Relaxed structures from a DFT study of Ba on C's site in C (Fd-3m)

They can include metastable forms and reference structures, such as a clean host or a free molecule. Learned potentials proposed many of the starting structures, and made any amorphous part.

A periodic cell (BaC127, charge +2, net moment 2 μB), relaxed in HSE06:
128
Lattice="7.1195 -7.1195 0 7.1195 0 7.1195 0 -7.1195 7.1195" pbc="T T T"
C 4.855 -3.963 1.34
C 3.153 -2.264 1.335
C 1.646 -0.747 1.636
C 6.371 -5.45 1.667
C 3.983 -4.888 2.229
C 2.229 -3.134 2.227
C 7.585 -8.509 2.277
C 5.731 -6.647 2.284
C 6.684 -7.555 3.128
C 8.448 -5.788 3.13
C 3.113 -4.007 3.111
C 4.895 -2.222 3.109
C 4.855 -5.777 3.155
C 6.671 -3.96 3.158
C 1.34 -2.264 3.151
C 3.153 -0.45 3.15
C 7.559 -10.234 4.003
C 5.784 -8.455 4.006
C 9.348 -8.46 4.022
C 4.004 -6.678 4.003
C 7.564 -6.673 4.017
C 2.229 -4.89 3.984
C 5.778 -4.887 4.025
C 4.003 -3.116 4.002
C 6.671 -2.272 4.846
C 4.855 -0.454 4.849
C 6.678 -9.342 4.895
C 4.899 -7.563 4.895
C 8.457 -7.564 4.901
C 3.153 -5.782 4.854
C 6.675 -5.783 4.902
C 10.236 -5.786 4.896
C 1.34 -3.966 4.853
C 4.895 -4.008 4.895
C 8.456 -4.007 4.895
C 3.114 -2.224 4.893
C 7.587 -11.959 5.728
C 2.278 -6.657 5.731
C 5.784 -10.231 5.782
C 9.348 -10.215 5.777
C 4.008 -8.456 5.782
C 7.564 -8.451 5.786
C 11.102 -8.462 5.776
C 5.787 -6.675 5.786
C 9.343 -6.673 5.785
C 4.021 -4.891 5.777
C 7.566 -4.897 5.785
C 5.777 -3.138 5.773
C 6.362 -0.787 6.333
C 1.65 -5.478 6.37
C 6.685 -11.108 6.682
C 4.899 -9.342 6.674
C 8.457 -9.336 6.673
C 3.131 -7.558 6.679
C 6.677 -7.563 6.674
C 10.228 -7.566 6.672
C 4.904 -5.784 6.672
C 8.455 -5.785 6.673
C 12.007 -5.795 6.683
C 3.154 -3.967 6.669
C 6.674 -4.014 6.67
C 10.236 -4.008 6.673
C 4.854 -2.269 6.664
C 8.449 -2.243 6.676
C 9.399 -11.96 7.545
C 12.848 -8.518 7.535
Ba 7.503 -13.79 7.55
C 5.73 -11.952 7.591
C 4.004 -10.234 7.559
C 7.565 -10.22 7.564
C 11.123 -10.235 7.565
C 2.278 -8.507 7.58
C 5.787 -8.451 7.562
C 9.343 -8.452 7.564
C 4.018 -6.674 7.563
C 7.565 -6.674 7.563
C 11.113 -6.675 7.562
C 5.787 -4.898 7.563
C 9.343 -4.898 7.561
C 7.564 -3.13 7.561
C 8.449 -11.106 8.449
C 12.007 -7.555 8.442
C 3.131 -5.791 8.445
C 6.684 -2.241 8.443
C 6.675 -9.335 8.454
C 10.236 -9.342 8.451
C 4.904 -7.565 8.453
C 8.455 -7.564 8.451
C 6.677 -5.786 8.451
C 10.228 -5.784 8.453
C 4.898 -4.008 8.451
C 8.457 -4.014 8.452
C 11.127 -12.014 9.343
C 9.348 -10.23 9.345
C 12.903 -10.238 9.343
C 4.021 -8.459 9.346
C 7.566 -8.452 9.34
C 11.126 -8.455 9.343
C 5.787 -6.674 9.339
C 9.343 -6.676 9.339
C 7.564 -4.898 9.339
C 9.397 -13.811 9.395
C 7.547 -11.946 9.41
C 5.777 -10.212 9.35
C 10.237 -11.125 10.232
C 8.456 -9.342 10.23
C 12.019 -9.343 10.232
C 6.674 -7.567 10.223
C 10.236 -7.564 10.229
C 4.898 -5.786 10.23
C 8.457 -5.785 10.223
C 6.678 -4.008 10.23
C 11.123 -13.791 11.121
C 9.348 -12.013 11.126
C 12.903 -12.015 11.12
C 7.568 -10.235 11.121
C 11.126 -10.235 11.122
C 5.778 -8.464 11.099
C 9.348 -8.457 11.118
C 7.564 -6.677 11.107
C 12.019 -11.125 12.013
C 10.237 -9.344 12.013
C 8.448 -7.561 11.995
C 6.685 -5.794 11.996
C 12.849 -13.823 12.84
C 7.546 -8.523 12.834
C 11.126 -12.014 12.901
C 9.348 -10.239 12.9

A periodic cell (BaC127, charge +1, net moment 1 μB), relaxed in HSE06:
128
Lattice="7.1195 -7.1195 0 7.1195 0 7.1195 0 -7.1195 7.1195" pbc="T T T"
C 4.829 -3.931 1.346
C 3.155 -2.268 1.32
C 1.6 -0.728 1.472
C 6.33 -5.369 1.693
C 7.607 -8.512 2.24
C 3.969 -4.871 2.239
C 2.229 -3.131 2.223
C 5.698 -6.6 2.314
C 6.686 -7.541 3.112
C 8.436 -5.789 3.108
C 3.101 -4 3.12
C 1.341 -2.255 3.136
C 4.89 -2.209 3.118
C 3.136 -0.451 3.129
C 4.834 -5.755 3.175
C 6.661 -3.933 3.178
C 7.564 -10.237 4.001
C 5.79 -8.451 3.991
C 9.345 -8.458 4.009
C 3.993 -6.673 4.014
C 7.563 -6.67 4.007
C 2.222 -4.894 3.997
C 5.768 -4.872 4.038
C 3.999 -3.11 4.008
C 6.681 -9.341 4.887
C 4.902 -7.564 4.887
C 8.457 -7.564 4.893
C 3.136 -5.791 4.872
C 6.673 -5.78 4.898
C 10.24 -5.793 4.888
C 1.335 -3.977 4.87
C 4.888 -4.002 4.907
C 8.46 -4.017 4.883
C 6.686 -2.27 4.851
C 3.112 -2.221 4.895
C 4.877 -0.453 4.871
C 2.264 -6.688 5.746
C 7.582 -11.984 5.75
C 5.787 -10.231 5.778
C 9.345 -10.221 5.782
C 4.019 -8.462 5.769
C 7.565 -8.451 5.78
C 11.115 -8.46 5.78
C 5.788 -6.675 5.781
C 9.346 -6.676 5.781
C 4.01 -4.894 5.786
C 7.568 -4.901 5.78
C 5.782 -3.132 5.777
C 1.594 -5.571 6.425
C 6.53 -0.749 6.399
C 6.675 -11.103 6.692
C 4.901 -9.344 6.668
C 8.456 -9.335 6.672
C 3.141 -7.582 6.666
C 6.678 -7.563 6.67
C 10.235 -7.564 6.671
C 4.902 -5.788 6.671
C 8.459 -5.789 6.669
C 12.018 -5.789 6.695
C 3.14 -3.977 6.676
C 6.679 -4.018 6.667
C 10.244 -4.017 6.668
C 4.868 -2.259 6.669
C 8.476 -2.27 6.653
C 9.382 -11.983 7.546
C 2.301 -8.543 7.548
C 12.881 -8.522 7.518
C 5.689 -11.9 7.617
C 3.998 -10.228 7.557
C 7.561 -10.215 7.567
C 11.125 -10.237 7.562
C 5.787 -8.451 7.559
C 9.346 -8.45 7.562
C 4.015 -6.684 7.554
C 7.567 -6.676 7.56
C 11.118 -6.67 7.564
C 5.788 -4.902 7.56
C 9.346 -4.901 7.558
C 7.575 -3.137 7.551
Ba 7.349 -13.713 7.737
C 10.241 -9.341 8.448
C 4.902 -7.567 8.45
C 12.016 -7.541 8.442
C 3.125 -5.801 8.438
C 6.679 -5.789 8.45
C 4.899 -4.013 8.448
C 8.461 -4.018 8.45
C 6.692 -2.251 8.435
C 8.439 -11.103 8.455
C 6.672 -9.329 8.457
C 8.458 -7.563 8.45
C 10.23 -5.78 8.456
C 9.38 -13.837 9.346
C 11.127 -12.023 9.337
C 9.349 -10.23 9.34
C 12.91 -10.243 9.336
C 4.014 -8.46 9.34
C 7.568 -8.451 9.34
C 11.135 -8.451 9.336
C 5.789 -6.678 9.338
C 9.345 -6.675 9.339
C 7.567 -4.902 9.338
C 7.518 -11.904 9.437
C 5.764 -10.191 9.361
C 10.239 -11.131 10.223
C 8.46 -9.344 10.227
C 12.026 -9.345 10.222
C 6.678 -7.568 10.227
C 10.241 -7.563 10.226
C 4.9 -5.792 10.229
C 8.458 -5.788 10.227
C 6.681 -4.013 10.229
C 11.126 -13.801 11.119
C 9.348 -12.024 11.111
C 12.909 -12.023 11.12
C 7.568 -10.228 11.127
C 11.133 -10.241 11.113
C 5.785 -8.461 11.111
C 9.357 -8.462 11.108
C 7.572 -6.684 11.113
C 12.025 -11.131 12.01
C 10.246 -9.355 12.002
C 8.463 -7.581 11.989
C 6.691 -5.802 12.004
C 7.582 -8.546 12.823
C 12.894 -13.84 12.862
C 11.134 -12.023 12.898
C 9.359 -10.262 12.886

A periodic cell (BaC127), relaxed in HSE06:
128
Lattice="7.1195 -7.1195 0 7.1195 0 7.1195 0 -7.1195 7.1195" pbc="T T T"
C 3.15 -2.259 1.317
C 4.82 -3.929 1.352
C 1.593 -0.7 1.454
C 6.278 -5.382 1.733
C 7.607 -8.494 2.229
C 3.96 -4.872 2.246
C 2.227 -3.123 2.222
C 5.675 -6.599 2.333
C 6.679 -7.539 3.113
C 8.431 -5.789 3.111
C 3.098 -3.997 3.12
C 1.338 -2.244 3.13
C 4.889 -2.206 3.12
C 3.137 -0.446 3.131
C 4.82 -5.766 3.188
C 6.652 -3.932 3.186
C 7.569 -10.237 4
C 5.793 -8.455 3.993
C 9.346 -8.455 4.009
C 3.993 -6.677 4.012
C 7.559 -6.67 4.009
C 2.227 -4.896 3.994
C 5.76 -4.872 4.046
C 3.997 -3.107 4.011
C 6.683 -9.348 4.889
C 4.904 -7.569 4.886
C 8.456 -7.565 4.894
C 3.15 -5.802 4.859
C 6.671 -5.78 4.901
C 10.239 -5.791 4.889
C 1.338 -3.987 4.874
C 4.889 -3.997 4.911
C 8.459 -4.014 4.885
C 6.69 -2.259 4.859
C 3.112 -2.22 4.898
C 4.878 -0.444 4.873
C 7.608 -12.008 5.744
C 2.297 -6.692 5.709
C 5.793 -10.244 5.782
C 9.346 -10.228 5.782
C 4.025 -8.468 5.769
C 7.566 -8.456 5.781
C 11.118 -8.455 5.782
C 5.788 -6.678 5.781
C 9.345 -6.676 5.781
C 4.012 -4.896 5.78
C 7.567 -4.899 5.782
C 5.784 -3.122 5.781
C 1.591 -5.662 6.419
C 6.556 -0.703 6.414
C 6.679 -11.124 6.697
C 4.904 -9.351 6.668
C 8.456 -9.343 6.672
C 3.148 -7.584 6.653
C 6.679 -7.567 6.67
C 10.234 -7.564 6.673
C 4.903 -5.788 6.668
C 8.458 -5.788 6.67
C 12.015 -5.787 6.699
C 3.137 -3.987 6.672
C 6.68 -4.012 6.668
C 10.242 -4.014 6.668
C 8.476 -2.257 6.653
C 4.878 -2.244 6.674
C 9.386 -12.008 7.517
C 2.298 -8.528 7.544
C 12.897 -8.495 7.521
C 5.675 -11.905 7.636
C 3.993 -10.225 7.561
C 7.559 -10.228 7.567
C 11.127 -10.236 7.557
C 5.788 -8.456 7.559
C 9.345 -8.456 7.561
C 4.018 -6.687 7.55
C 7.567 -6.678 7.559
C 11.117 -6.67 7.567
C 5.79 -4.9 7.558
C 9.344 -4.899 7.559
C 7.576 -3.128 7.55
Ba 7.371 -13.61 7.75
C 8.431 -11.125 8.448
C 10.239 -9.348 8.445
C 4.903 -7.569 8.448
C 8.458 -7.567 8.449
C 12.015 -7.538 8.45
C 3.127 -5.804 8.432
C 6.68 -5.789 8.448
C 4.901 -4.01 8.445
C 8.46 -4.012 8.448
C 6.695 -2.235 8.433
C 6.671 -9.336 8.457
C 10.226 -5.78 8.457
C 9.386 -13.839 9.348
C 11.128 -12.024 9.332
C 9.344 -10.244 9.333
C 12.913 -10.239 9.332
C 4.013 -8.457 9.341
C 7.567 -8.456 9.338
C 11.133 -8.455 9.334
C 5.79 -6.679 9.337
C 9.344 -6.678 9.338
C 7.568 -4.9 9.337
C 7.492 -11.908 9.448
C 5.76 -10.191 9.365
C 10.238 -11.136 10.22
C 8.459 -9.352 10.223
C 12.027 -9.347 10.22
C 6.679 -7.569 10.225
C 10.241 -7.569 10.224
C 4.901 -5.792 10.227
C 8.46 -5.788 10.225
C 6.683 -4.01 10.227
C 11.127 -13.799 11.12
C 9.344 -12.023 11.112
C 12.914 -12.024 11.117
C 7.563 -10.225 11.131
C 11.134 -10.246 11.111
C 5.784 -8.456 11.115
C 9.356 -8.469 11.1
C 7.576 -6.687 11.109
C 12.027 -11.136 12.009
C 10.249 -9.359 11.998
C 8.476 -7.584 11.98
C 6.695 -5.804 12.001
C 7.584 -8.527 12.829
C 12.897 -13.836 12.861
C 11.133 -12.023 12.901
C 9.357 -10.256 12.888

A periodic cell (BaC127, charge -1, net moment 1 μB), relaxed in HSE06:
128
Lattice="7.1195 -7.1195 0 7.1195 0 7.1195 0 -7.1195 7.1195" pbc="T T T"
C 4.84 -3.949 1.341
C 3.152 -2.261 1.318
C 1.634 -0.735 1.56
C 6.304 -5.407 1.707
C 3.972 -4.88 2.238
C 2.229 -3.127 2.223
C 7.611 -8.499 2.252
C 5.702 -6.612 2.304
C 6.683 -7.545 3.114
C 8.438 -5.792 3.113
C 3.103 -4.003 3.114
C 1.333 -2.251 3.138
C 4.894 -2.213 3.114
C 3.145 -0.441 3.139
C 4.84 -5.777 3.168
C 6.666 -3.951 3.166
C 7.568 -10.236 4.001
C 5.792 -8.453 3.996
C 9.348 -8.457 4.013
C 4 -6.675 4.005
C 7.562 -6.672 4.008
C 2.228 -4.894 3.99
C 5.768 -4.879 4.034
C 4.001 -3.112 4.006
C 6.681 -9.346 4.89
C 4.901 -7.567 4.888
C 8.456 -7.565 4.896
C 3.152 -5.801 4.857
C 6.673 -5.781 4.899
C 10.237 -5.789 4.891
C 1.333 -3.98 4.866
C 4.894 -4.003 4.905
C 8.457 -4.01 4.888
C 6.688 -2.262 4.855
C 3.112 -2.221 4.896
C 4.868 -0.441 4.864
C 7.612 -11.985 5.738
C 2.287 -6.661 5.722
C 5.792 -10.241 5.784
C 9.348 -10.223 5.78
C 4.016 -8.46 5.777
C 7.566 -8.454 5.783
C 11.112 -8.458 5.779
C 5.787 -6.676 5.782
C 9.344 -6.676 5.783
C 4.017 -4.893 5.778
C 7.565 -4.898 5.782
C 5.781 -3.128 5.778
C 1.633 -5.555 6.385
C 6.442 -0.747 6.372
C 6.683 -11.123 6.691
C 4.902 -9.348 6.67
C 8.456 -9.341 6.672
C 3.136 -7.571 6.666
C 6.678 -7.566 6.671
C 10.232 -7.565 6.672
C 4.903 -5.787 6.67
C 8.457 -5.786 6.671
C 12.015 -5.793 6.692
C 3.146 -3.978 6.676
C 6.678 -4.011 6.669
C 10.239 -4.01 6.671
C 4.867 -2.254 6.677
C 8.461 -2.242 6.666
C 9.392 -11.984 7.517
C 12.871 -8.503 7.517
C 5.702 -11.932 7.623
C 4 -10.232 7.563
C 7.562 -10.229 7.565
C 11.125 -10.235 7.557
C 2.287 -8.516 7.574
C 5.787 -8.454 7.561
C 9.344 -8.454 7.561
C 4.014 -6.681 7.556
C 7.566 -6.676 7.561
C 11.118 -6.673 7.565
C 5.788 -4.898 7.56
C 9.343 -4.898 7.561
C 7.57 -3.123 7.555
Ba 7.439 -13.692 7.668
C 8.439 -11.124 8.445
C 10.237 -9.346 8.448
C 12.014 -7.545 8.444
C 3.125 -5.799 8.438
C 4.899 -4.007 8.448
C 8.458 -4.011 8.45
C 6.691 -2.232 8.436
C 6.673 -9.338 8.456
C 4.903 -7.567 8.45
C 8.457 -7.566 8.451
C 6.678 -5.787 8.45
C 10.228 -5.782 8.455
C 11.126 -12.021 9.335
C 9.342 -10.241 9.336
C 12.911 -10.235 9.334
C 4.017 -8.459 9.344
C 7.565 -8.454 9.339
C 11.13 -8.453 9.335
C 5.788 -6.677 9.339
C 9.343 -6.676 9.339
C 7.566 -4.899 9.338
C 9.392 -13.838 9.371
C 7.507 -11.936 9.42
C 5.768 -10.203 9.358
C 10.236 -11.131 10.225
C 8.457 -9.349 10.227
C 12.023 -9.344 10.224
C 6.678 -7.568 10.226
C 10.239 -7.567 10.227
C 4.899 -5.788 10.23
C 8.458 -5.787 10.226
C 6.68 -4.008 10.23
C 11.125 -13.799 11.121
C 9.342 -12.021 11.116
C 12.911 -12.022 11.122
C 7.561 -10.232 11.125
C 11.13 -10.24 11.116
C 5.782 -8.459 11.109
C 9.349 -8.461 11.112
C 7.57 -6.682 11.114
C 12.023 -11.132 12.012
C 10.241 -9.351 12.006
C 8.461 -7.57 11.996
C 6.691 -5.801 12.006
C 7.553 -8.517 12.84
C 12.872 -13.84 12.854
C 11.13 -12.021 12.904
C 9.349 -10.245 12.896

A periodic cell (BaC127, charge -2), relaxed in HSE06:
128
Lattice="7.1195 -7.1195 0 7.1195 0 7.1195 0 -7.1195 7.1195" pbc="T T T"
C 4.858 -3.967 1.328
C 3.151 -2.26 1.325
C 1.656 -0.751 1.637
C 6.357 -5.456 1.661
C 3.986 -4.888 2.23
C 2.23 -3.131 2.228
C 7.616 -8.505 2.273
C 5.729 -6.625 2.28
C 6.687 -7.552 3.115
C 8.447 -5.793 3.114
C 3.111 -4.008 3.109
C 1.329 -2.258 3.146
C 4.899 -2.221 3.108
C 3.151 -0.437 3.147
C 4.858 -5.79 3.151
C 6.68 -3.966 3.151
C 7.565 -10.234 4.003
C 9.35 -8.459 4.018
C 5.789 -8.45 4
C 4.004 -6.672 4.002
C 7.564 -6.673 4.008
C 2.23 -4.89 3.987
C 5.777 -4.887 4.021
C 4.003 -3.115 4.003
C 6.677 -9.345 4.892
C 4.897 -7.564 4.891
C 8.457 -7.565 4.897
C 3.151 -5.793 4.858
C 6.675 -5.782 4.897
C 10.237 -5.786 4.892
C 1.329 -3.972 4.859
C 4.899 -4.009 4.897
C 8.454 -4.005 4.892
C 6.68 -2.264 4.853
C 3.111 -2.222 4.896
C 4.858 -0.44 4.854
C 7.616 -11.964 5.731
C 2.279 -6.63 5.732
C 5.789 -10.237 5.787
C 9.35 -10.219 5.777
C 4.005 -8.452 5.785
C 7.565 -8.453 5.784
C 11.105 -8.462 5.775
C 5.786 -6.674 5.784
C 9.343 -6.675 5.784
C 4.02 -4.889 5.776
C 7.564 -4.896 5.784
C 5.777 -3.133 5.774
C 6.358 -0.774 6.344
C 1.656 -5.48 6.368
C 6.687 -11.122 6.685
C 4.897 -9.346 6.674
C 8.457 -9.34 6.672
C 3.123 -7.558 6.68
C 6.676 -7.565 6.672
C 10.23 -7.566 6.67
C 4.901 -5.784 6.671
C 8.456 -5.785 6.672
C 12.015 -5.797 6.684
C 3.151 -3.971 6.68
C 6.675 -4.01 6.67
C 10.236 -4.005 6.674
C 4.858 -2.263 6.677
C 8.447 -2.227 6.68
C 9.397 -11.965 7.518
C 12.849 -8.511 7.513
Ba 7.523 -13.795 7.562
C 5.729 -11.958 7.611
C 4.004 -10.235 7.566
C 7.564 -10.23 7.564
C 11.123 -10.234 7.558
C 2.278 -8.505 7.606
C 5.786 -8.453 7.563
C 9.343 -8.453 7.562
C 4.011 -6.675 7.562
C 7.564 -6.675 7.562
C 11.119 -6.675 7.562
C 5.786 -4.896 7.562
C 9.343 -4.896 7.562
C 7.564 -3.12 7.561
C 8.447 -11.123 8.444
C 12.015 -7.552 8.44
C 3.123 -5.792 8.445
C 6.687 -2.228 8.44
C 6.675 -9.34 8.454
C 10.236 -9.345 8.451
C 4.901 -7.566 8.453
C 8.456 -7.565 8.452
C 6.676 -5.785 8.452
C 10.23 -5.783 8.454
C 4.897 -4.004 8.45
C 8.457 -4.01 8.453
C 11.125 -12.017 9.339
C 9.341 -10.236 9.339
C 12.908 -10.232 9.337
C 4.02 -8.46 9.348
C 7.564 -8.454 9.341
C 11.127 -8.451 9.338
C 5.786 -6.675 9.341
C 9.343 -6.675 9.341
C 7.565 -4.896 9.341
C 9.398 -13.839 9.392
C 7.522 -11.959 9.398
C 5.777 -10.217 9.35
C 10.234 -11.126 10.23
C 8.454 -9.345 10.232
C 12.019 -9.341 10.228
C 6.675 -7.567 10.227
C 10.236 -7.564 10.232
C 4.897 -5.786 10.233
C 8.457 -5.784 10.227
C 6.677 -4.004 10.233
C 11.123 -13.797 11.122
C 9.341 -12.017 11.121
C 12.908 -12.019 11.124
C 7.558 -10.235 11.122
C 11.125 -10.235 11.122
C 5.777 -8.462 11.104
C 9.341 -8.452 11.123
C 7.564 -6.677 11.117
C 12.019 -11.128 12.016
C 10.234 -9.343 12.014
C 8.447 -7.557 12.01
C 6.687 -5.797 12.009
C 12.848 -13.844 12.844
C 7.522 -8.51 12.846
C 11.127 -12.018 12.906
C 9.341 -10.234 12.904

A periodic cell (BaC127, charge +4, net moment 2 μB), relaxed in HSE06:
128
Lattice="7.1195 -7.1195 0 7.1195 0 7.1195 0 -7.1195 7.1195" pbc="T T T"
C 3.158 -2.267 1.345
C 4.85 -3.958 1.355
C 1.658 -0.755 1.635
C 6.347 -5.436 1.675
C 3.979 -4.885 2.231
C 2.233 -3.137 2.226
C 7.578 -8.496 2.261
C 5.736 -6.651 2.276
C 6.685 -7.552 3.131
C 8.445 -5.792 3.132
C 3.112 -4.005 3.112
C 1.359 -2.262 3.149
C 4.894 -2.222 3.109
C 4.851 -5.761 3.157
C 6.653 -3.96 3.157
C 3.157 -0.458 3.154
C 7.553 -10.235 4.003
C 5.784 -8.457 4.004
C 9.352 -8.459 4.023
C 4.006 -6.685 4.002
C 7.565 -6.674 4.019
C 2.233 -4.891 3.982
C 5.777 -4.886 4.028
C 4.005 -3.115 4.002
C 6.653 -2.27 4.847
C 4.851 -0.469 4.848
C 6.679 -9.341 4.895
C 4.902 -7.564 4.895
C 8.457 -7.565 4.902
C 3.157 -5.772 4.851
C 6.675 -5.784 4.903
C 10.233 -5.786 4.896
C 1.359 -3.968 4.856
C 4.894 -4.008 4.895
C 8.454 -4.009 4.895
C 3.112 -2.225 4.892
C 7.577 -11.974 5.744
C 2.278 -6.661 5.735
C 5.783 -10.232 5.78
C 9.353 -10.213 5.779
C 4.011 -8.458 5.779
C 7.564 -8.451 5.785
C 11.099 -8.465 5.773
C 5.789 -6.676 5.786
C 9.341 -6.674 5.786
C 4.026 -4.89 5.778
C 7.566 -4.899 5.785
C 5.776 -3.142 5.774
C 6.347 -0.794 6.329
C 1.658 -5.475 6.37
C 4.849 -2.272 6.65
C 6.683 -11.103 6.686
C 4.901 -9.341 6.673
C 8.457 -9.334 6.672
C 3.141 -7.557 6.68
C 6.678 -7.563 6.674
C 10.225 -7.566 6.671
C 4.907 -5.784 6.672
C 8.454 -5.787 6.674
C 11.996 -5.795 6.684
C 3.158 -3.963 6.66
C 6.675 -4.017 6.671
C 10.234 -4.009 6.674
C 8.447 -2.248 6.679
C 12.852 -8.513 7.539
Ba 7.508 -13.793 7.562
C 5.732 -11.956 7.585
C 9.4 -11.962 7.55
C 4.006 -10.235 7.551
C 7.565 -10.216 7.564
C 11.125 -10.234 7.573
C 2.281 -8.507 7.574
C 5.789 -8.451 7.561
C 9.341 -8.451 7.564
C 4.024 -6.675 7.562
C 7.565 -6.675 7.562
C 11.107 -6.675 7.562
C 5.788 -4.899 7.563
C 9.341 -4.899 7.561
C 7.565 -3.134 7.561
C 8.447 -11.102 8.446
C 11.997 -7.554 8.44
C 3.141 -5.792 8.444
C 6.683 -2.247 8.439
C 6.675 -9.333 8.454
C 10.234 -9.341 8.451
C 4.907 -7.565 8.453
C 8.454 -7.563 8.45
C 6.678 -5.787 8.451
C 10.225 -5.783 8.454
C 4.901 -4.008 8.451
C 8.457 -4.016 8.453
C 11.13 -12.011 9.346
C 9.348 -10.229 9.346
C 12.903 -10.238 9.345
C 4.026 -8.46 9.347
C 7.566 -8.451 9.339
C 11.123 -8.456 9.344
C 5.789 -6.674 9.339
C 9.341 -6.676 9.339
C 7.564 -4.899 9.339
C 9.397 -13.808 9.389
C 7.548 -11.956 9.399
C 5.776 -10.208 9.35
C 10.236 -11.125 10.231
C 8.454 -9.341 10.229
C 12.018 -9.344 10.231
C 6.675 -7.566 10.221
C 10.234 -7.563 10.228
C 4.902 -5.786 10.23
C 8.457 -5.784 10.222
C 6.679 -4.009 10.229
C 11.125 -13.784 11.122
C 9.348 -12.012 11.125
C 12.903 -12.012 11.121
C 7.574 -10.235 11.122
C 11.125 -10.234 11.122
C 5.776 -8.463 11.097
C 9.348 -8.457 11.119
C 7.565 -6.676 11.105
C 12.017 -11.125 12.013
C 10.236 -9.344 12.013
C 8.445 -7.558 11.992
C 6.685 -5.798 11.993
C 12.856 -13.817 12.849
C 7.548 -8.513 12.845
C 11.123 -12.013 12.9
C 9.348 -10.239 12.898

A periodic cell (BaC127, charge +3, net moment 1 μB), relaxed in HSE06:
128
Lattice="7.1195 -7.1195 0 7.1195 0 7.1195 0 -7.1195 7.1195" pbc="T T T"
C 4.855 -3.96 1.349
C 3.157 -2.264 1.333
C 1.657 -0.748 1.627
C 6.37 -5.435 1.674
C 3.983 -4.883 2.227
C 2.231 -3.131 2.223
C 7.589 -8.504 2.268
C 5.742 -6.643 2.276
C 6.689 -7.553 3.126
C 8.451 -5.787 3.128
C 3.111 -4.003 3.108
C 1.342 -2.262 3.146
C 4.894 -2.219 3.104
C 3.155 -0.449 3.147
C 4.855 -5.761 3.151
C 6.66 -3.955 3.155
C 7.562 -10.233 3.997
C 5.787 -8.453 4.002
C 9.35 -8.458 4.015
C 4.009 -6.68 3.997
C 7.568 -6.671 4.014
C 2.23 -4.888 3.98
C 5.778 -4.883 4.024
C 4.003 -3.113 3.997
C 3.156 -5.778 4.848
C 1.342 -3.965 4.849
C 6.66 -2.272 4.839
C 4.856 -0.465 4.845
C 6.683 -9.34 4.889
C 4.903 -7.561 4.89
C 8.461 -7.564 4.897
C 6.678 -5.782 4.898
C 10.24 -5.785 4.891
C 4.894 -4.007 4.892
C 8.46 -4.007 4.89
C 3.112 -2.223 4.888
C 7.588 -11.962 5.727
C 2.281 -6.66 5.728
C 5.787 -10.228 5.777
C 9.35 -10.215 5.772
C 4.013 -8.455 5.776
C 11.103 -8.463 5.768
C 7.567 -8.449 5.781
C 5.79 -6.674 5.781
C 9.345 -6.672 5.78
C 4.023 -4.889 5.774
C 7.569 -4.897 5.781
C 5.778 -3.139 5.768
C 6.373 -0.791 6.321
C 1.656 -5.481 6.366
C 4.856 -2.266 6.647
C 6.689 -11.104 6.678
C 4.903 -9.34 6.669
C 8.461 -9.333 6.666
C 3.137 -7.557 6.673
C 6.681 -7.561 6.669
C 10.23 -7.564 6.666
C 4.907 -5.782 6.667
C 8.459 -5.785 6.669
C 12.007 -5.795 6.681
C 3.156 -3.963 6.662
C 6.678 -4.014 6.666
C 10.24 -4.008 6.669
C 8.452 -2.245 6.671
C 9.402 -11.962 7.543
C 12.861 -8.512 7.528
Ba 7.502 -13.791 7.56
C 5.741 -11.952 7.587
C 4.009 -10.234 7.551
C 7.568 -10.215 7.559
C 11.128 -10.232 7.563
C 2.283 -8.504 7.57
C 5.79 -8.449 7.556
C 9.345 -8.45 7.558
C 4.022 -6.673 7.557
C 7.568 -6.673 7.557
C 11.114 -6.673 7.557
C 5.79 -4.897 7.558
C 9.345 -4.897 7.556
C 7.569 -3.131 7.555
C 8.452 -11.102 8.443
C 6.678 -9.332 8.449
C 10.24 -9.338 8.445
C 4.907 -7.563 8.448
C 8.459 -7.561 8.445
C 12.007 -7.55 8.434
C 3.137 -5.789 8.44
C 6.681 -5.785 8.446
C 10.23 -5.782 8.448
C 4.903 -4.005 8.445
C 8.461 -4.013 8.448
C 6.689 -2.243 8.437
C 11.132 -12.011 9.338
C 5.777 -10.206 9.347
C 9.352 -10.228 9.34
C 12.906 -10.237 9.337
C 4.023 -8.457 9.34
C 11.13 -8.454 9.338
C 7.569 -8.45 9.334
C 5.79 -6.672 9.333
C 9.345 -6.674 9.334
C 7.566 -4.897 9.334
C 9.401 -13.806 9.385
C 7.553 -11.945 9.404
C 10.242 -11.123 10.226
C 8.46 -9.339 10.224
C 12.024 -9.341 10.225
C 6.678 -7.564 10.216
C 10.24 -7.561 10.223
C 4.903 -5.785 10.225
C 8.461 -5.782 10.217
C 6.682 -4.005 10.225
C 11.128 -13.786 11.117
C 9.352 -12.01 11.121
C 12.906 -12.012 11.113
C 7.577 -10.233 11.116
C 11.131 -10.233 11.117
C 5.778 -8.462 11.091
C 9.352 -8.456 11.112
C 7.569 -6.675 11.1
C 12.024 -11.124 12.008
C 10.242 -9.343 12.007
C 8.452 -7.56 11.986
C 6.689 -5.793 11.988
C 12.863 -13.822 12.839
C 7.554 -8.521 12.829
C 11.13 -12.012 12.896
C 9.352 -10.238 12.894
